Magnetic moments of Li2Cr3NbO8 (Cc)

The starting structure is Materials Project mp-758202.

Method
VASP relaxed the atoms and the lattice in PBE+U, with PBE PAW potentials (Li_sv, O, Cr_pv, Nb_pv), a 520 eV cutoff, Gaussian smearing of 0.05 eV, U = 3.7 eV on Cr d and 5×5×3 k-points along the computed cell's own vectors. r2SCAN was run once at that geometry, with no U, from the same starting spins. Its potential for Cr has the 3p shell in the core. The spins are collinear and spin–orbit coupling is left out, so no moment has an orbital part. An atom's moment is the part within a sphere round it, so the atoms' moments needn't add up to the cell's. In a test, such moments on V to Ni lay typically 0.2 to 0.4 μB from measured ordered moments. In a test, a search of spin orders like the one below ended with antiparallel spins for three in four known antiferromagnets, and with parallel ones for seven in eight ferromagnets.

Computing times, on virtual CPUs of a shared Intel Xeon server
Method | k-points | Work | Runs | Total CPU time
PBE+U (VASP) | 5×5×3 | 1 cell of 28 atoms, relaxed | 6 | 3.5 h
r2SCAN (VASP) | 5×5×3 | 1 cell of 28 atoms, fixed geometry | 1 | 2.2 h
A total includes any relaxation, mostly from another method's geometry, and further runs for band edges, spin states, other properties or references, whose cells and meshes can differ.

The relaxed crystal lies within 0.1 Å of the higher symmetry P63mc. In a test of crystals so near a higher symmetry, about one in twenty had stopped over 1 meV per atom short of its minimum. The PBE+U formation energy is against the pure elements, each relaxed by the same method but with no U on Cr. It includes the fitted corrections of Wang et al. (2021) that the Materials Project uses: −0.687 eV for each O and −1.999 eV for each Cr. In a test on known compounds, such values lay typically 0.05 eV per atom from measured enthalpies, and over 0.18 in one case of ten. It doesn't show whether the crystal is stable against other compounds.

Results
Net spin moment of the 28-atom cell: PBE+U gives 0.00 μB, r2SCAN gives 0.00 μB
Formation energy: PBE+U gives −2.575 eV/atom
Volume: PBE+U gives 10.60 Å³ per atom

In PBE+U the state given has antiparallel spins that cancel, and a gap at the computed k-points. Its spins started with sizes of 4 μB on Cr. The crystal was first relaxed from a start with parallel spins, and two other patterns of signs were then tried at that geometry. The lower lay 4 meV per atom of Cr below the first state, so it was relaxed in its turn and is the one given. The first had parallel spins, with a net moment of 18.00 μB for this cell. So small a difference leaves the true order open. The relaxation kept the symmetry of the atoms and their starting spins. Any distortions of under 0.02 Å were then averaged out. The crystal started in the space group P63mc and ended in Cc. That change may belong to this one state at 0 K, and need not be seen in a sample.

Structure
The crystal is monoclinic (Cc). Its 28-atom cell in extended XYZ format, in Å:
28
Lattice="5.9639 -0.0076 0.0005 -2.9885 5.1611 0.0005 0.0007 0.0013 9.6463" pbc="T T T"
Li -0.002 3.441 8.709
Li 5.964 -0.006 9.571
Li -2.987 5.162 4.748
Li 2.981 1.718 3.886
O -1.501 4.3 5.723
O -1.32 2.679 3.289
O -0.011 3.437 1.033
O -2.987 5.16 2.974
O 5.963 -0.006 7.798
O -0.002 1.717 5.724
O -0.005 4.965 3.299
O 1.318 2.675 3.3
O 1.488 0.856 0.901
O 1.491 4.296 5.726
O 1.658 2.479 8.123
O 2.98 0.197 8.112
O 2.982 1.71 5.856
O 2.975 3.439 0.903
O 4.302 2.479 8.122
O 4.474 0.849 0.9
Cr -1.464 4.284 2.077
Cr 0 1.755 2.076
Cr 1.449 4.275 2.077
Cr 1.52 0.878 6.899
Cr 2.978 3.394 6.9
Cr 4.443 0.875 6.9
Nb -0.005 3.442 4.752
Nb 2.983 1.718 9.575

Spin moments in μB, in the same order of atoms:
PBE+U: 0.00 0.00 0.00 0.00 0.00 −0.03 0.00 0.00 0.00 0.02 0.00 0.00 −0.02 0.00 0.00 0.03 0.00 0.00 0.00 0.00 2.92 2.92 −2.90 −2.92 2.90 −2.92 0.00 0.00
r2SCAN: 0.00 0.00 0.00 0.00 0.00 −0.01 0.01 0.01 −0.01 0.00 0.00 0.00 0.00 0.00 0.00 0.01 −0.01 0.00 0.00 0.00 2.85 2.85 −2.81 −2.85 2.81 −2.85 −0.01 0.01